Be4CdS5 (P3m1)

Be4CdS5 was built from Mg4CdTe5 (P3m1) by replacing Mg by Be, then replacing Te by S.

HSE06: hybrid DFT (VASP), gave the structure
r2SCAN: meta-GGA DFT (VASP), relaxed for itself
SevenNet-0: machine-learned potential, relaxed for itself

Computing times, on virtual CPUs of a shared Intel Xeon server
Method | k-points | One run
HSE06 (VASP) | 4×4×1 | not given
r2SCAN (VASP) | 8×8×1 | not given
GLLB-SC (GPAW) | 8×8×1 | 2.4 min on 2 CPUs
rMGGAC (VASP) | 8×8×1 | not given
DD-PBE0 (VASP) | 4×4×1 | not given
SevenNet-0 | n/a | under 1 s on 1 CPU
One run is the wall time to compute the 20-atom cell from scratch, at fixed geometry with those k-points, plus any analysis of its bands, orbitals and charges, which differs between methods. One run of DD-PBE0 (VASP) leaves out the run for its permittivity. Semilocal runs correct the energies, forces and stresses of HSE06 (VASP) for a coarse k-mesh, and a single run's time leaves them out.

The formation energy's elemental references include the S8 molecule. The HSE06 k-mesh is coarse, which can put its gap about 0.05 eV off.

Property | HSE06 | r2SCAN | SevenNet-0
Band gap (eV) | 2.12 | 1.52 | n/a
Formation energy (eV/atom) | −0.981 | −1.039 | −0.888
Volume per atom (Å³) | 16.19 | 16.36 | 16.38
Bulk modulus (GPa) | n/a | n/a | 76
Harmonic-mean electron mass (m_e) | 0.986 | 0.984 | n/a

In HSE06 the gap is direct; the valence edge is mainly S p; the conduction edge is mainly S p, S s and Cd s.

At 0 K, SevenNet-0 finds no imaginary vibration in a supercell of 80 atoms.

The crystal is trigonal, P3m1 (No. 156), with a = 3.536 Å, c = 29.902 Å. Its sites are Be 1a (0, 0, 0.0052), 1a (0, 0, 0.1916), 1a (0, 0, 0.3780), 1a (0, 0, 0.5990), 1a (0, 0, 0.8193), 1b (1/3, 2/3, 0.0984), 1b (1/3, 2/3, 0.2848), 1b (1/3, 2/3, 0.9120); Cd 1b (1/3, 2/3, 0.4845), 1b (1/3, 2/3, 0.7049); S 1a (0, 0, 0.1216), 1a (0, 0, 0.3080), 1a (0, 0, 0.5296), 1a (0, 0, 0.7500), 1a (0, 0, 0.9352), 1b (1/3, 2/3, 0.0284), 1b (1/3, 2/3, 0.2148), 1b (1/3, 2/3, 0.4009), 1b (1/3, 2/3, 0.6213), 1b (1/3, 2/3, 0.8420).